Relaxed structures: Ta9Pd26Si

A second Si atom was put on Pd sites at different distances from the first, in Si-doped TaPd3. All runs used one cell of 36 atoms, in which the atoms and the lattice relaxed.

Ta9Pd26Si (I4/mmm), relaxed in r2SCAN:
{"group": "I4/mmm", "cell": {"a": 11.679, "c": 7.999}, "sites": [["Pd", "4d", 0, 0.5, 0.25], ["Pd", "8h", 0.1661, 0.1661, 0], ["Pd", "8j", 0, 0.3352, 0.5], ["Pd", "16k", 0.1667, 0.3333, 0.25], ["Pd", "16n", 0, 0.1659, 0.2517], ["Si", "2b", 0, 0, 0.5], ["Ta", "2a", 0, 0, 0], ["Ta", "8h", 0.1689, 0.1689, 0.5], ["Ta", "8i", 0, 0.3328, 0]]}

Ta9Pd26Si (I4/mmm), relaxed in PBEsol:
{"group": "I4/mmm", "cell": {"a": 11.622, "c": 7.946}, "sites": [["Pd", "4d", 0, 0.5, 0.25], ["Pd", "8h", 0.166, 0.166, 0], ["Pd", "8j", 0, 0.3349, 0.5], ["Pd", "16k", 0.1667, 0.3333, 0.25], ["Pd", "16n", 0, 0.1659, 0.2519], ["Si", "2b", 0, 0, 0.5], ["Ta", "2a", 0, 0, 0], ["Ta", "8h", 0.1692, 0.1692, 0.5], ["Ta", "8i", 0, 0.333, 0]]}

Ta9Pd25Si2 (Cm), close pair, relaxed in r2SCAN:
{"group": "Cm", "cell": {"a": 14.299, "b": 11.422, "c": 8.063, "beta": 124.0}, "sites": [["Pd", "2a", 0.0047, 0.5, 0.2557], ["Pd", "2a", 0.0049, 0.5, 0.757], ["Pd", "2a", 0.1643, 0.5, 0.1655], ["Pd", "2a", 0.1718, 0, 0.42], ["Pd", "2a", 0.3269, 0.5, 0.577], ["Pd", "2a", 0.3287, 0.5, 0.0799], ["Pd", "2a", 0.3415, 0, 0.8441], ["Pd", "4b", 0.0032, 0.3301, 0.5029], ["Pd", "4b", 0.1647, 0.1522, 0.1528], ["Pd", "4b", 0.1653, 0.3289, 0.9134], ["Pd", "4b", 0.1662, 0.3259, 0.4151], ["Pd", "4b", 0.3302, 0.3294, 0.8313], ["Pd", "4b", 0.3344, 0.1624, 0.0863], ["Pd", "4b", 0.3364, 0.1667, 0.5867], ["Pd", "4b", 0.4982, 0.3369, 0.2463], ["Pd", "4b", 0.4993, 0.343, 0.7463], ["Si", "2a", 0.1863, 0, 0.9517], ["Si", "2a", 0.4883, 0.5, 0.4796], ["Ta", "2a", 0.1664, 0.5, 0.6635], ["Ta", "2a", 0.3488, 0, 0.3621], ["Ta", "2a", 0.4848, 0.5, 0.9889], ["Ta", "4b", 0.004, 0.3292, 0.0032], ["Ta", "4b", 0.1627, 0.1536, 0.6669], ["Ta", "4b", 0.3266, 0.3289, 0.3263]]}

Ta9Pd25Si2 (Cm), close pair, relaxed in PBEsol:
{"group": "Cm", "cell": {"a": 14.192, "b": 11.408, "c": 8.005, "beta": 124.04}, "sites": [["Pd", "2a", 0.0038, 0.5, 0.2543], ["Pd", "2a", 0.0041, 0.5, 0.756], ["Pd", "2a", 0.1649, 0.5, 0.166], ["Pd", "2a", 0.1709, 0, 0.4183], ["Pd", "2a", 0.3282, 0.5, 0.578], ["Pd", "2a", 0.3297, 0.5, 0.0809], ["Pd", "2a", 0.339, 0, 0.8416], ["Pd", "4b", 0.0005, 0.1573, 0.7473], ["Pd", "4b", 0.0023, 0.3305, 0.5023], ["Pd", "4b", 0.1651, 0.1547, 0.155], ["Pd", "4b", 0.1655, 0.3296, 0.9139], ["Pd", "4b", 0.1664, 0.3273, 0.4158], ["Pd", "4b", 0.331, 0.3303, 0.8319], ["Pd", "4b", 0.3336, 0.1624, 0.0851], ["Pd", "4b", 0.336, 0.167, 0.5868], ["Pd", "4b", 0.4984, 0.3358, 0.2467], ["Si", "2a", 0.1824, 0, 0.9467], ["Si", "2a", 0.4907, 0.5, 0.4824], ["Ta", "2a", 0.1663, 0.5, 0.6639], ["Ta", "2a", 0.3471, 0, 0.3595], ["Ta", "2a", 0.4868, 0.5, 0.9919], ["Ta", "4b", 0.003, 0.3303, 0.0024], ["Ta", "4b", 0.164, 0.1572, 0.666], ["Ta", "4b", 0.3273, 0.3293, 0.3271]]}

Ta9Pd25Si2 (Immm), middle pair, relaxed in r2SCAN:
{"group": "Immm", "cell": {"a": 8.02, "b": 11.609, "c": 11.697}, "sites": [["Pd", "2b", 0, 0.5, 0.5], ["Pd", "4f", 0.2462, 0, 0.5], ["Pd", "4h", 0, 0.167, 0.5], ["Pd", "8l", 0, 0.1642, 0.1675], ["Pd", "8m", 0.2476, 0.5, 0.333], ["Pd", "8n", 0.2487, 0.1675, 0], ["Pd", "16o", 0.2486, 0.3343, 0.1664], ["Si", "4j", 0, 0.5, 0.1671], ["Ta", "2a", 0, 0, 0], ["Ta", "4g", 0, 0.3342, 0], ["Ta", "4i", 0, 0, 0.3323], ["Ta", "8l", 0, 0.3309, 0.3356]]}

Ta9Pd25Si2 (Immm), middle pair, relaxed in PBEsol:
{"group": "Immm", "cell": {"a": 7.961, "b": 11.563, "c": 11.642}, "sites": [["Pd", "2d", 0, 0.5, 0], ["Pd", "4e", 0.2476, 0, 0], ["Pd", "4g", 0, 0.1664, 0], ["Pd", "8l", 0, 0.1646, 0.3325], ["Pd", "8m", 0.2478, 0.5, 0.1669], ["Pd", "8n", 0.249, 0.1675, 0.5], ["Pd", "16o", 0.2484, 0.3344, 0.3335], ["Si", "4j", 0, 0.5, 0.3328], ["Ta", "2c", 0, 0, 0.5], ["Ta", "4h", 0, 0.3331, 0.5], ["Ta", "4i", 0, 0, 0.1677], ["Ta", "8l", 0, 0.3307, 0.1642]]}

Ta9Pd25Si2 (C2), far pair, relaxed in r2SCAN:
{"group": "C2", "cell": {"a": 8.069, "b": 16.437, "c": 9.155, "beta": 116.08}, "sites": [["Pd", "2a", 0, 0.1662, 0], ["Pd", "2a", 0, 0.8333, 0], ["Pd", "2b", 0, 0.0831, 0.5], ["Pd", "2b", 0, 0.2514, 0.5], ["Pd", "2b", 0, 0.4225, 0.5], ["Pd", "2b", 0, 0.7462, 0.5], ["Pd", "2b", 0, 0.9158, 0.5], ["Pd", "4c", 0.1621, 0.9167, 0.832], ["Pd", "4c", 0.1641, 0.6631, 0.3424], ["Pd", "4c", 0.1659, 0.5839, 0.8249], ["Pd", "4c", 0.1667, 0.7505, 0.8346], ["Pd", "4c", 0.1679, 0.3328, 0.3364], ["Pd", "4c", 0.168, 0.4168, 0.8348], ["Pd", "4c", 0.1681, 0.083, 0.8362], ["Pd", "4c", 0.1681, 0.2494, 0.8325], ["Pd", "4c", 0.1735, 0.003, 0.3389], ["Si", "2a", 0, 0.5009, 0], ["Si", "2b", 0, 0.5831, 0.5], ["Ta", "2a", 0, 0.3323, 0], ["Ta", "2a", 0, 0.6674, 0], ["Ta", "2a", 0, 0.9991, 0], ["Ta", "4c", 0.1563, 0.1695, 0.3268], ["Ta", "4c", 0.1664, 0.8334, 0.3327], ["Ta", "4c", 0.1701, 0.4971, 0.3273]]}

Ta9Pd25Si2 (C2), far pair, relaxed in PBEsol:
{"group": "C2", "cell": {"a": 8.01, "b": 16.366, "c": 9.109, "beta": 116.02}, "sites": [["Pd", "2a", 0, 0.1661, 0], ["Pd", "2a", 0, 0.8335, 0], ["Pd", "2b", 0, 0.0832, 0.5], ["Pd", "2b", 0, 0.2513, 0.5], ["Pd", "2b", 0, 0.4224, 0.5], ["Pd", "2b", 0, 0.7463, 0.5], ["Pd", "2b", 0, 0.9158, 0.5], ["Pd", "4c", 0.1632, 0.9167, 0.8323], ["Pd", "4c", 0.1644, 0.6634, 0.3415], ["Pd", "4c", 0.1656, 0.5839, 0.8251], ["Pd", "4c", 0.1665, 0.7503, 0.8343], ["Pd", "4c", 0.1674, 0.4169, 0.8347], ["Pd", "4c", 0.1677, 0.3329, 0.3359], ["Pd", "4c", 0.1679, 0.2494, 0.8326], ["Pd", "4c", 0.1687, 0.083, 0.8363], ["Pd", "4c", 0.1723, 0.0027, 0.3379], ["Si", "2a", 0, 0.5009, 0], ["Si", "2b", 0, 0.5833, 0.5], ["Ta", "2a", 0, 0.3318, 0], ["Ta", "2a", 0, 0.6678, 0], ["Ta", "2a", 0, 0.9992, 0], ["Ta", "4c", 0.1566, 0.1694, 0.3271], ["Ta", "4c", 0.1665, "5/6", 0.3327], ["Ta", "4c", 0.1707, 0.4971, 0.3287]]}
